SrTi2B2O7 (R32)

This crystal was modelled from SrAl2B2O7 (R32) by replacing Al by Ti.

VASP relaxed the cell in r2SCAN, with PBE PAW potentials (B, O, Ti_sv, Sr_sv), a 520 eV cutoff, Gaussian smearing of 0.02 eV. That geometry also served for PBE (GPAW). A copy was also relaxed with PBEsol (VASP) and the machine-learned potential MACE-MPA-0+D3(BJ).

Computing times, on virtual CPUs of a shared server
Method | k-points | One run
r2SCAN (VASP) | 6×6×6 | not given
r2SCAN (GPAW) | 6×6×6 | 20 min on 8 CPUs
PBEsol (VASP) | 6×6×6 | not given
PBE (GPAW) | 6×6×6 | 8 min on 4 CPUs
SCAN (VASP) | 6×6×6 | not given
MACE-MPA-0+D3(BJ) | n/a | under 1 s on 1 CPU
One run is the wall time to compute the 12-atom cell from scratch, at fixed geometry with those k-points, plus any analysis of its bands, orbitals and charges, which differs between methods.

The spins were started parallel, and another order may lie lower.

Property | Method and value
Band gap (eV) | r2SCAN gives 0.40, PBEsol gives 0.10, PBE gives 0.27
Formation energy (eV/atom) | r2SCAN gives −2.874, PBEsol gives −2.694, MACE-MPA-0+D3(BJ) gives −2.811
Spin moment per atom (μB) | r2SCAN gives 0.17, PBEsol gives 0.17, PBE gives 0.17
Volume per atom (Å³) | r2SCAN gives 15.85, PBEsol gives 15.62, MACE-MPA-0+D3(BJ) gives 15.81
Bulk modulus (GPa) | MACE-MPA-0+D3(BJ) gives 75

In r2SCAN the valence edge is mainly Ti d; the conduction edge is mainly Ti d.

At 0 K, MACE-MPA-0+D3(BJ) finds it unstable, with imaginary vibration in a supercell of 48 atoms (down to 27i cm⁻¹).

The crystal is trigonal, R32 (No. 155, hexagonal axes), with a = 5.107 Å, c = 25.263 Å. Its sites are B 6c (0, 0, 0.2693); O 18f (0.4135, 0.0500, 0.0628), 3b (0, 0, 1/2); Ti 6c (0, 0, 0.4279); Sr 3a (0, 0, 0). Sr has 6 O at 2.55 Å; Ti has 4 O at 1.82 to 1.96 Å; B has 3 O at 1.38 Å.